Relaxed structures: SiC2N4

In SiC2N4, a fraction x of the Si atoms was replaced by Ge. Every composition used one cell of 14 atoms with 2 of these sites, and the atoms and the lattice relaxed.

SiC2N4 (Pn-3m), relaxed in MS0 (VASP):
{"group": "Pn-3m", "origin": 2, "cell": {"a": 6.626}, "sites": [["C", "4c", 0, 0, 0.5], ["N", "8e", 0.1045, 0.1045, 0.3955], ["Si", "2a", 0.25, 0.25, 0.25]]}

SiC2N4 (Pn-3m), relaxed in TPSS (VASP):
{"group": "Pn-3m", "origin": 2, "cell": {"a": 6.671}, "sites": [["C", "4c", 0, 0, 0.5], ["N", "8e", 0.1045, 0.1045, 0.3955], ["Si", "2a", 0.25, 0.25, 0.25]]}

SiGeC4N8 (P-43m), unstable to distortion according to a learned potential, relaxed in HSE06 (VASP) (doubtful: two programs disagree under PBEsol):
{"group": "P-43m", "cell": {"a": 6.74}, "sites": [["C", "4e", 0.2538, 0.2538, 0.7462], ["Ge", "1a", 0, 0, 0], ["N", "4e", 0.1512, 0.1512, 0.8488], ["N", "4e", 0.3566, 0.3566, 0.6434], ["Si", "1b", 0.5, 0.5, 0.5]]}

SiGeC4N8 (P-43m), unstable to distortion according to a learned potential, relaxed in PBEsol (VASP) (doubtful: two programs disagree under PBEsol):
{"group": "P-43m", "cell": {"a": 6.771}, "sites": [["C", "4e", 0.2537, 0.2537, 0.7463], ["Ge", "1a", 0, 0, 0], ["N", "4e", 0.1508, 0.1508, 0.8492], ["N", "4e", 0.3567, 0.3567, 0.6433], ["Si", "1b", 0.5, 0.5, 0.5]]}

SiGeC4N8 (P-43m), unstable to distortion according to a learned potential, relaxed in MS0 (VASP):
{"group": "P-43m", "cell": {"a": 6.726}, "sites": [["C", "4e", 0.2536, 0.2536, 0.7464], ["Ge", "1a", 0, 0, 0], ["N", "4e", 0.1507, 0.1507, 0.8493], ["N", "4e", 0.3566, 0.3566, 0.6434], ["Si", "1b", 0.5, 0.5, 0.5]]}

SiGeC4N8 (P-43m), unstable to distortion according to a learned potential, relaxed in TPSS (VASP):
{"group": "P-43m", "cell": {"a": 6.801}, "sites": [["C", "4e", 0.2547, 0.2547, 0.7453], ["Ge", "1a", 0, 0, 0], ["N", "4e", 0.1524, 0.1524, 0.8476], ["N", "4e", 0.3573, 0.3573, 0.6427], ["Si", "1b", 0.5, 0.5, 0.5]]}

GeC2N4 (Pn-3m), unstable to distortion according to a learned potential, relaxed in MS0 (VASP):
{"group": "Pn-3m", "origin": 2, "cell": {"a": 6.826}, "sites": [["C", "4c", 0, 0, 0.5], ["Ge", "2a", 0.25, 0.25, 0.25], ["N", "8e", 0.1015, 0.1015, 0.3985]]}

GeC2N4 (Pn-3m), unstable to distortion according to a learned potential, relaxed in TPSS (VASP):
{"group": "Pn-3m", "origin": 2, "cell": {"a": 6.931}, "sites": [["C", "4c", 0, 0, 0.5], ["Ge", "2a", 0.25, 0.25, 0.25], ["N", "8e", 0.1005, 0.1005, 0.3995]]}
